Relaxed structures: Al3NP2

Films of Al3NP2 with (11-20) faces were cut to different thicknesses. Each has the bulk's composition, and bare surfaces. Indices refer to the conventional cell of the ordered crystal (P3m1). The in-plane lattice was held at the bulk's, and all atoms relaxed.

The (11-20) surface of Al3NP2 (P3m1), 3.6 Å film, relaxed in PBEsol (VASP):
12
Lattice="8.9784 0 0 0 6.2429 0 0 0 14.8022" pbc="T T F"
P 5.087 1.3 6.105
P 7.95 4.422 6.285
Al 3.015 1.301 7.165
Al 0.295 2.861 7.401
N 2.1 2.861 7.401
Al 6.244 2.861 7.401
Al 0.295 5.983 7.401
N 2.1 5.983 7.401
Al 6.244 5.983 7.401
Al 3.015 4.422 7.637
P 7.95 1.301 8.517
P 5.087 4.422 8.697

The (11-20) surface of Al3NP2 (P3m1), 5.4 Å film, relaxed in PBEsol (VASP):
18
Lattice="8.9784 0 0 0 6.2429 0 0 0 16.6044" pbc="T T F"
P 5.023 1.112 6.127
P 8.481 5.275 6.14
Al 0.332 3.212 6.749
Al 6.188 5.427 6.671
Al 2.828 1.202 6.945
N 2.116 2.907 6.871
Al 5.736 1.864 8.302
P 8.119 1.896 8.302
Al 2.715 4.055 8.302
P 5.115 4.125 8.302
Al 0.26 6.06 8.302
N 2.193 6.161 8.302
Al 2.828 1.202 9.659
N 2.116 2.907 9.734
Al 0.332 3.212 9.856
Al 6.188 5.427 9.933
P 5.023 1.112 10.477
P 8.481 5.275 10.464

The (11-20) surface of Al3NP2 (P3m1), 7.2 Å film, relaxed in PBEsol (VASP):
24
Lattice="8.9784 0 0 0 6.2429 0 0 0 18.4066" pbc="T T F"
P 5.025 1.122 6.077
P 8.465 5.233 6.056
Al 6.204 5.477 6.729
Al 0.349 3.238 6.834
Al 2.924 1.242 7.147
N 2.114 2.904 7.084
Al 5.865 1.982 8.102
Al 0.268 6.097 8.136
P 8.21 1.929 8.345
Al 2.699 4.138 8.347
P 5.074 4.164 8.285
N 2.186 6.173 8.328
Al 2.699 1.017 10.06
P 5.074 1.043 10.122
N 2.186 3.052 10.079
P 8.21 5.05 10.062
Al 0.268 2.976 10.271
Al 5.865 5.104 10.304
Al 2.924 4.364 11.26
N 2.114 6.025 11.322
Al 0.349 0.117 11.573
Al 6.204 2.355 11.678
P 5.025 4.243 12.33
P 8.465 2.112 12.351
